Relaxed structures: Sn2N

In Sn2N, every N atom was replaced by C, O or P. Each began in the structure of Sn2N, and the atoms and the lattice relaxed within its symmetry.

Sn2C (I41/amd), unstable to distortion according to a learned potential, relaxed in PBEsol (VASP):
{"group": "I4_1/amd", "origin": 2, "cell": {"a": 4.99, "c": 8.541}, "sites": [["C", "4a", 0, 0.25, 0.875], ["Sn", "8e", 0, 0.25, 0.1442]]}

Sn2O (I41/amd), unstable to distortion according to a learned potential, relaxed in PBEsol (VASP):
{"group": "I4_1/amd", "origin": 2, "cell": {"a": 5.091, "c": 8.87}, "sites": [["O", "4a", 0, 0.25, 0.875], ["Sn", "8e", 0, 0.25, 0.1441]]}

Sn2O (I41/amd), held on the lattice of Sn2N, relaxed in PBEsol (VASP):
{"group": "I4_1/amd", "origin": 2, "cell": {"a": 5.045, "c": 8.499}, "sites": [["O", "4a", 0, 0.25, 0.875], ["Sn", "8e", 0, 0.25, 0.1484]]}
